Relaxed structures: Pt5PbSi

In Pt5PbSi, one Si atom in 4 was replaced by As or Bi. All runs used one cell of 28 atoms, in which the atoms and the lattice relaxed.

Pt5PbSi (P4/mmm), relaxed in SG4 (VASP):
{"group": "P4/mmm", "cell": {"a": 3.98, "c": 7.128}, "sites": [["Pb", "1c", 0.5, 0.5, 0], ["Pt", "1a", 0, 0, 0], ["Pt", "4i", 0, 0.5, 0.301], ["Si", "1b", 0, 0, 0.5]]}

Pt5PbSi (P4/mmm), relaxed in r2SCAN+SOC (our DFT code):
{"group": "P4/mmm", "cell": {"a": 3.991, "c": 7.208}, "sites": [["Pb", "1c", 0.5, 0.5, 0], ["Pt", "1a", 0, 0, 0], ["Pt", "4i", 0, 0.5, 0.3027], ["Si", "1b", 0, 0, 0.5]]}

Pt5PbSi (P4/mmm), relaxed in HSE06 (our DFT code):
{"group": "P4/mmm", "cell": {"a": 3.989, "c": 7.162}, "sites": [["Pb", "1c", 0.5, 0.5, 0], ["Pt", "1a", 0, 0, 0], ["Pt", "4i", 0, 0.5, 0.302], ["Si", "1b", 0, 0, 0.5]]}

As substituting for Si in Pt5PbSi (P4/mmm), 1 in 4, relaxed in r2SCAN (our DFT code):
{"group": "I4/mmm", "cell": {"a": 8.014, "c": 14.477}, "sites": [["As", "2a", 0, 0, 0], ["Pb", "8f", 0.25, 0.25, 0.25], ["Pt", "4d", 0, 0.5, 0.25], ["Pt", "4e", 0, 0, 0.2505], ["Pt", "16n", 0, 0.2493, 0.402], ["Pt", "16n", 0, 0.2539, 0.1005], ["Si", "2b", 0, 0, 0.5], ["Si", "4c", 0, 0.5, 0]]}

As substituting for Si in Pt5PbSi (P4/mmm), 1 in 4, relaxed in PBEsol (our DFT code):
{"group": "I4/mmm", "cell": {"a": 7.986, "c": 14.345}, "sites": [["As", "2a", 0, 0, 0], ["Pb", "8f", 0.25, 0.25, 0.25], ["Pt", "4d", 0, 0.5, 0.25], ["Pt", "4e", 0, 0, 0.2505], ["Pt", "16n", 0, 0.2494, 0.4013], ["Pt", "16n", 0, 0.2536, 0.1011], ["Si", "2b", 0, 0, 0.5], ["Si", "4c", 0, 0.5, 0]]}

As substituting for Si in Pt5PbSi (P4/mmm), 1 in 4, relaxed in SG4 (VASP):
{"group": "I4/mmm", "cell": {"a": 7.981, "c": 14.299}, "sites": [["As", "2a", 0, 0, 0], ["Pb", "8f", 0.25, 0.25, 0.25], ["Pt", "4d", 0, 0.5, 0.25], ["Pt", "4e", 0, 0, 0.2504], ["Pt", "16n", 0, 0.2494, 0.401], ["Pt", "16n", 0, 0.2535, 0.1013], ["Si", "2b", 0, 0, 0.5], ["Si", "4c", 0, 0.5, 0]]}

As substituting for Si in Pt5PbSi (P4/mmm), 1 in 4, relaxed in r2SCAN+SOC (our DFT code):
{"group": "I4/mmm", "cell": {"a": 8.007, "c": 14.461}, "sites": [["As", "2a", 0, 0, 0], ["Pb", "8f", 0.25, 0.25, 0.25], ["Pt", "4d", 0, 0.5, 0.25], ["Pt", "4e", 0, 0, 0.2506], ["Pt", "16n", 0, 0.2493, 0.4019], ["Pt", "16n", 0, 0.2539, 0.1007], ["Si", "2b", 0, 0, 0.5], ["Si", "4c", 0, 0.5, 0]]}

As substituting for Si in Pt5PbSi (P4/mmm), 1 in 4, relaxed in HSE06 (our DFT code):
{"group": "I4/mmm", "cell": {"a": 8.001, "c": 14.361}, "sites": [["As", "2a", 0, 0, 0], ["Pb", "8f", 0.25, 0.25, 0.25], ["Pt", "4d", 0, 0.5, 0.25], ["Pt", "4e", 0, 0, 0.2505], ["Pt", "16n", 0, 0.2494, 0.4014], ["Pt", "16n", 0, 0.2533, 0.1007], ["Si", "2b", 0, 0, 0.5], ["Si", "4c", 0, 0.5, 0]]}

Bi substituting for Si in Pt5PbSi (P4/mmm), 1 in 4, relaxed in r2SCAN (our DFT code):
{"group": "I4/mmm", "cell": {"a": 8.091, "c": 14.62}, "sites": [["Bi", "2a", 0, 0, 0], ["Pb", "8f", 0.25, 0.25, 0.25], ["Pt", "4d", 0, 0.5, 0.25], ["Pt", "4e", 0, 0, 0.2514], ["Pt", "16n", 0, 0.2463, 0.4029], ["Pt", "16n", 0, 0.2666, 0.1076], ["Si", "2b", 0, 0, 0.5], ["Si", "4c", 0, 0.5, 0]]}

Bi substituting for Si in Pt5PbSi (P4/mmm), 1 in 4, relaxed in PBEsol (our DFT code):
{"group": "I4/mmm", "cell": {"a": 8.057, "c": 14.496}, "sites": [["Bi", "2a", 0, 0, 0], ["Pb", "8f", 0.25, 0.25, 0.25], ["Pt", "4d", 0, 0.5, 0.25], ["Pt", "4e", 0, 0, 0.2515], ["Pt", "16n", 0, 0.2467, 0.4021], ["Pt", "16n", 0, 0.2657, 0.1082], ["Si", "2b", 0, 0, 0.5], ["Si", "4c", 0, 0.5, 0]]}

Bi substituting for Si in Pt5PbSi (P4/mmm), 1 in 4, relaxed in SG4 (VASP):
{"group": "I4/mmm", "cell": {"a": 8.054, "c": 14.443}, "sites": [["Bi", "2a", 0, 0, 0], ["Pb", "8f", 0.25, 0.25, 0.25], ["Pt", "4d", 0, 0.5, 0.25], ["Pt", "4e", 0, 0, 0.2512], ["Pt", "16n", 0, 0.2468, 0.4017], ["Pt", "16n", 0, 0.2655, 0.1083], ["Si", "2b", 0, 0, 0.5], ["Si", "4c", 0, 0.5, 0]]}

Bi substituting for Si in Pt5PbSi (P4/mmm), 1 in 4, relaxed in r2SCAN+SOC (our DFT code):
{"group": "I4/mmm", "cell": {"a": 8.078, "c": 14.619}, "sites": [["Bi", "2a", 0, 0, 0], ["Pb", "8f", 0.25, 0.25, 0.25], ["Pt", "4d", 0, 0.5, 0.25], ["Pt", "4e", 0, 0, 0.2522], ["Pt", "16n", 0, 0.2467, 0.403], ["Pt", "16n", 0, 0.2662, 0.1082], ["Si", "2b", 0, 0, 0.5], ["Si", "4c", 0, 0.5, 0]]}

Bi substituting for Si in Pt5PbSi (P4/mmm), 1 in 4, relaxed in HSE06 (our DFT code):
{"group": "I4/mmm", "cell": {"a": 8.08, "c": 14.483}, "sites": [["Bi", "2a", 0, 0, 0], ["Pb", "8f", 0.25, 0.25, 0.25], ["Pt", "4d", 0, 0.5, 0.25], ["Pt", "4e", 0, 0, 0.2507], ["Pt", "16n", 0, 0.2465, 0.402], ["Pt", "16n", 0, 0.2657, 0.1072], ["Si", "2b", 0, 0, 0.5], ["Si", "4c", 0, 0.5, 0]]}
